Relaxed structures: Hf3ZrN4

One point defect at a time was put into Hf3ZrN4: Zr vacancy; Hf vacancy (site 1 of 2). The perfect cell has 32 atoms. Its lattice was held, and the atoms relaxed.

A neutral Zr vacancy in Hf3ZrN4 (Cmmm), 32-atom cell, relaxed in PBE (VASP):
{"group": "Immm", "cell": {"a": 6.438, "b": 9.103, "c": 12.866}, "sites": [["Hf", "2a", 0, 0, 0], ["Hf", "2c", 0, 0, 0.5], ["Hf", "4i", 0, 0, 0.2564], ["Hf", "16o", 0.2459, 0.2578, 0.3763], ["N", "4g", 0, 0.2464, 0], ["N", "4h", 0, 0.2446, 0.5], ["N", "8l", 0, 0.246, 0.2494], ["N", "8m", 0.2366, 0, 0.1288], ["N", "8m", 0.2464, 0, 0.3765], ["Zr", "2d", 0, 0.5, 0], ["Zr", "4j", 0, 0.5, 0.2531]]}

A neutral Hf vacancy (site 1 of 2) in Hf3ZrN4 (Cmmm), 32-atom cell, relaxed in PBE (VASP):
{"group": "C2/m", "cell": {"a": 11.15, "b": 12.866, "c": 6.438, "beta": 125.27}, "sites": [["Hf", "2a", 0, 0, 0], ["Hf", "2c", 0, 0, 0.5], ["Hf", "2d", 0, 0.5, 0.5], ["Hf", "4g", 0, 0.2543, 0], ["Hf", "4h", 0, 0.2426, 0.5], ["Hf", "8j", 0.2425, 0.377, 0.9973], ["N", "4i", 0.2437, 0, 0.7499], ["N", "4i", 0.2491, 0.5, 0.7562], ["N", "8j", 0.0029, 0.3692, 0.7418], ["N", "8j", 0.003, 0.1237, 0.7568], ["N", "8j", 0.2496, 0.2508, 0.7564], ["Zr", "8j", 0.2434, 0.3765, 0.4897]]}
